Relaxed structures: Ag2HgSiOTe3

In Ag2HgSiOTe3, a fraction x of the Te atoms was replaced by Se. Every composition used one cell of 8 atoms with 3 of these sites, and the atoms and the lattice relaxed.

Ag2HgSiOTe2Se (Cm), relaxed in PBEsol (VASP):
{"group": "Cm", "cell": {"a": 9.169, "b": 8.44, "c": 6.908, "beta": 128.6}, "sites": [["Ag", "4b", 0.4813, 0.2743, 0.0028], ["Hg", "2a", 0.1146, 0.5, 0.5354], ["O", "2a", 0.0361, 0, 0.229], ["Se", "2a", 0.161, 0.5, 0.1979], ["Si", "2a", 0.4838, 0.5, 0.4107], ["Te", "4b", 0.1085, 0.2202, 0.7318]]}

Ag2HgSiOTe2Se (Cm), relaxed in r2SCAN (VASP):
{"group": "Cm", "cell": {"a": 9.227, "b": 8.524, "c": 7.011, "beta": 128.56}, "sites": [["Ag", "4b", 0.4862, 0.2784, 0.0056], ["Hg", "2a", 0.1065, 0.5, 0.5276], ["O", "2a", 0.0329, 0, 0.2345], ["Se", "2a", 0.1637, 0.5, 0.2027], ["Si", "2a", 0.4825, 0.5, 0.4133], ["Te", "4b", 0.1085, 0.2204, 0.7265]]}

Ag2HgSiOTeSe2 (Cm), relaxed in PBEsol (VASP):
{"group": "Cm", "cell": {"a": 8.692, "b": 7.996, "c": 6.88, "beta": 126.47}, "sites": [["Ag", "4b", 0.4627, 0.3019, 0.9803], ["Hg", "2a", 0.095, 0.5, 0.5302], ["O", "2a", 0.0859, 0, 0.2791], ["Se", "4b", 0.1022, 0.2161, 0.7227], ["Si", "2a", 0.0152, 0, 0.4473], ["Te", "2a", 0.1492, 0.5, 0.1796]]}

Ag2HgSiOTeSe2 (Cm), relaxed in r2SCAN (VASP):
{"group": "Cm", "cell": {"a": 8.402, "b": 8.043, "c": 7.032, "beta": 125.12}, "sites": [["Ag", "4b", 0.4736, 0.3102, 0.9914], ["Hg", "2a", 0.0585, 0.5, 0.5014], ["O", "2a", 0.1006, 0, 0.2971], ["Se", "4b", 0.0997, 0.2168, 0.7118], ["Si", "2a", 0.0205, 0, 0.4547], ["Te", "2a", 0.1488, 0.5, 0.1825]]}

Ag2HgSiOSe3 (Cm), relaxed in PBEsol (VASP):
{"group": "Cm", "cell": {"a": 8.67, "b": 7.913, "c": 6.8, "beta": 128.03}, "sites": [["Ag", "4b", 0.4707, 0.289, 0.9861], ["Hg", "2a", 0.1065, 0.5, 0.5266], ["O", "2a", 0.0698, 0, 0.2702], ["Se", "2a", 0.1585, 0.5, 0.1918], ["Se", "4b", 0.0996, 0.2196, 0.721], ["Si", "2a", 0.4998, 0.5, 0.4394]]}

Ag2HgSiOSe3 (Cm), relaxed in r2SCAN (VASP):
{"group": "Cm", "cell": {"a": 8.586, "b": 7.954, "c": 6.935, "beta": 127.52}, "sites": [["Ag", "4b", 0.4788, 0.297, 0.9925], ["Hg", "2a", 0.0872, 0.5, 0.5087], ["O", "2a", 0.0738, 0, 0.282], ["Se", "2a", 0.1596, 0.5, 0.1954], ["Se", "4b", 0.0981, 0.2197, 0.7135], ["Si", "2a", 0.0007, 0, 0.4441]]}
